Relaxed structures: Nb4Mn3Fe

Superlattices of Nb4Mn3Fe and Ta4Mn3Fe were built with (001) interfaces. Each has n planes of Nb and then n of Ta, and n was varied. Indices refer to the conventional cell of the ordered crystal (Pmmm). On the cubic axes of the simpler crystal in which Mn and Fe aren't told apart, (001) is of the type {110}. Each stands free: its atoms and lattice relaxed, so the two kinds of layer share one in-plane lattice. The two pure crystals are given unstrained, in the same structure.

Ta2Nb2Mn3Fe (Pmm2), 4 + 4 superlattice, spin-polarized, relaxed in PBEsol (VASP):
{"group": "Pmm2", "cell": {"a": 3.028, "b": 4.28, "c": 17.083}, "sites": [["Fe", "1d", 0.5, 0.5, 0.2499], ["Fe", "1d", 0.5, 0.5, 0.7501], ["Mn", "1c", 0.5, 0, 0.126], ["Mn", "1c", 0.5, 0, 0.3738], ["Mn", "1c", 0.5, 0, 0.6253], ["Mn", "1c", 0.5, 0, 0.8748], ["Mn", "1d", 0.5, 0.5, 0.0005], ["Mn", "1d", 0.5, 0.5, 0.4995], ["Nb", "1a", 0, 0, 0.4999], ["Nb", "1a", 0, 0, 0.7499], ["Nb", "1b", 0, 0.5, 0.6246], ["Nb", "1b", 0, 0.5, 0.8755], ["Ta", "1a", 0, 0, 0.0001], ["Ta", "1a", 0, 0, 0.2501], ["Ta", "1b", 0, 0.5, 0.1244], ["Ta", "1b", 0, 0.5, 0.3755]]}
